Relaxed structures: Ti2PtPdGa2

The amount of Hg in Ti2PtPdGa2 was varied, by putting it in place of one Ga atom (next to 3 Pd, 2 Pt and 6 Ti) in cells of 48, 24 and 12 atoms. In each cell the atoms and the lattice relaxed.

Ti2PtPdGa2 (P-6m2), relaxed in SCAN (VASP):
{"group": "P-6m2", "cell": {"a": 4.346, "c": 5.464}, "sites": [["Ga", "1b", 0, 0, 0.5], ["Ga", "1c", "1/3", "2/3", 0], ["Pd", "1a", 0, 0, 0], ["Pt", "1d", "1/3", "2/3", 0.5], ["Ti", "2i", "2/3", "1/3", 0.2511]]}

Hg substituting for Ga (next to 3 Pd, 2 Pt and 6 Ti) in Ti2PtPdGa2 (P-6m2), 6.25% Hg, relaxed in r2SCAN (our DFT code):
{"group": "P-6m2", "cell": {"a": 8.823, "c": 10.851}, "sites": [["Ga", "1b", 0, 0, 0.5], ["Ga", "2h", "1/3", "2/3", 0.2494], ["Ga", "3j", 0.0036, 0.5018, 0], ["Ga", "3k", 0.5001, 0.0001, 0.5], ["Ga", "6n", 0.3329, 0.1664, 0.2491], ["Hg", "1a", 0, 0, 0], ["Pd", "1c", "1/3", "2/3", 0], ["Pd", "1d", "1/3", "2/3", 0.5], ["Pd", "3j", 0.3476, 0.1738, 0], ["Pd", "3k", 0.3339, 0.167, 0.5], ["Pt", "2g", 0, 0, 0.2593], ["Pt", "6n", 0.5001, 0.0002, 0.2511], ["Ti", "2i", "2/3", "1/3", 0.1267], ["Ti", "2i", "2/3", "1/3", 0.3752], ["Ti", "6n", 0.1674, 0.3347, 0.3742], ["Ti", "6n", 0.1674, 0.3348, 0.1256]]}

Hg substituting for Ga (next to 3 Pd, 2 Pt and 6 Ti) in Ti2PtPdGa2 (P-6m2), 6.25% Hg, relaxed in PBEsol (our DFT code):
{"group": "P-6m2", "cell": {"a": 8.785, "c": 10.732}, "sites": [["Ga", "1b", 0, 0, 0.5], ["Ga", "2h", "1/3", "2/3", 0.2495], ["Ga", "3j", 0.0035, 0.5017, 0], ["Ga", "3k", 0.5, 0, 0.5], ["Ga", "6n", 0.3328, 0.1664, 0.2491], ["Hg", "1a", 0, 0, 0], ["Pd", "1c", "1/3", "2/3", 0], ["Pd", "1d", "1/3", "2/3", 0.5], ["Pd", "3j", 0.3471, 0.1735, 0], ["Pd", "3k", 0.334, 0.167, 0.5], ["Pt", "2g", 0, 0, 0.2592], ["Pt", "6n", 0.5, 0.0001, 0.2511], ["Ti", "2i", "2/3", "1/3", 0.1266], ["Ti", "2i", "2/3", "1/3", 0.3752], ["Ti", "6n", 0.1672, 0.3344, 0.1253], ["Ti", "6n", 0.1673, 0.3345, 0.3741]]}

Hg substituting for Ga (next to 3 Pd, 2 Pt and 6 Ti) in Ti2PtPdGa2 (P-6m2), 12.5% Hg, relaxed in r2SCAN (our DFT code):
{"group": "Fmm2", "cell": {"a": 8.835, "b": 10.897, "c": 15.316}, "sites": [["Ga", "4a", 0, 0, 0.6687], ["Ga", "8b", 0.25, 0.25, 0.0836], ["Ga", "8c", 0, 0.2495, 0.3331], ["Ga", "8d", 0.2475, 0, 0.9157], ["Hg", "4a", 0, 0, 0.1666], ["Pd", "4a", 0, 0, 0.3404], ["Pd", "4a", 0, 0, 0.8337], ["Pd", "8d", 0.2395, 0, 0.5795], ["Pt", "8b", 0.25, 0.25, 0.4168], ["Pt", "8c", 0, 0.241, 0.6666], ["Ti", "8c", 0, 0.1238, 0.9994], ["Ti", "8c", 0, 0.1277, 0.4994], ["Ti", "16e", 0.25, 0.1255, 0.2506]]}

Hg substituting for Ga (next to 3 Pd, 2 Pt and 6 Ti) in Ti2PtPdGa2 (P-6m2), 12.5% Hg, relaxed in PBEsol (our DFT code):
{"group": "Fmm2", "cell": {"a": 8.802, "b": 10.761, "c": 15.255}, "sites": [["Ga", "4a", 0, 0, 0.6686], ["Ga", "8b", 0.25, 0.25, 0.0836], ["Ga", "8c", 0, 0.2495, 0.3331], ["Ga", "8d", 0.2475, 0, 0.9157], ["Hg", "4a", 0, 0, 0.1666], ["Pd", "4a", 0, 0, 0.34], ["Pd", "4a", 0, 0, 0.8337], ["Pd", "8d", 0.24, 0, 0.5796], ["Pt", "8b", 0.25, 0.25, 0.4168], ["Pt", "8c", 0, 0.2414, 0.6666], ["Ti", "8c", 0, 0.1241, 0.9996], ["Ti", "8c", 0, 0.1272, 0.4994], ["Ti", "16e", 0.2497, 0.1254, 0.2505]]}

Hg substituting for Ga (next to 3 Pd, 2 Pt and 6 Ti) in Ti2PtPdGa2 (P-6m2), 25% Hg, relaxed in r2SCAN (our DFT code):
12
Lattice="4.4705 0 0 -2.2352 3.8715 0 0 0 10.8079" pbc="T T T"
Hg 2.235 1.291 0
Pd 0 2.581 0
Ti 0 0 1.346
Ga 0 2.581 2.682
Pt 2.235 1.291 2.818
Ti 0 0 4.037
Ga 2.235 1.291 5.404
Pd 0 2.581 5.404
Ti 0 0 6.771
Pt 2.235 1.291 7.99
Ga 0 2.581 8.126
Ti 0 0 9.462

Hg substituting for Ga (next to 3 Pd, 2 Pt and 6 Ti) in Ti2PtPdGa2 (P-6m2), 25% Hg, relaxed in PBEsol (our DFT code):
12
Lattice="4.4485 0 0 -2.2242 3.8525 0 0 0 10.6987" pbc="T T T"
Hg 2.224 1.284 0
Pd 0 2.568 0
Ti 0 0 1.331
Ga 0 2.568 2.654
Pt 2.224 1.284 2.785
Ti 0 0 3.999
Ga 2.224 1.284 5.349
Pd 0 2.568 5.349
Ti 0 0 6.7
Pt 2.224 1.284 7.913
Ga 0 2.568 8.045
Ti 0 0 9.367

Hg substituting for Ga (next to 3 Pd, 2 Pt and 6 Ti) in Ti2PtPdGa2 (P-6m2), 25% Hg, relaxed in SCAN (VASP):
12
Lattice="4.4331 0 0 -2.2165 3.8392 0 0 0 10.7881" pbc="T T T"
Hg 2.217 1.28 0
Pd 0 2.559 0
Ti 0 0 1.329
Ga 0 2.559 2.68
Pt 2.217 1.28 2.819
Ti 0 0 4.025
Ga 2.217 1.28 5.394
Pd 0 2.559 5.394
Ti 0 0 6.763
Pt 2.217 1.28 7.97
Ga 0 2.559 8.108
Ti 0 0 9.459
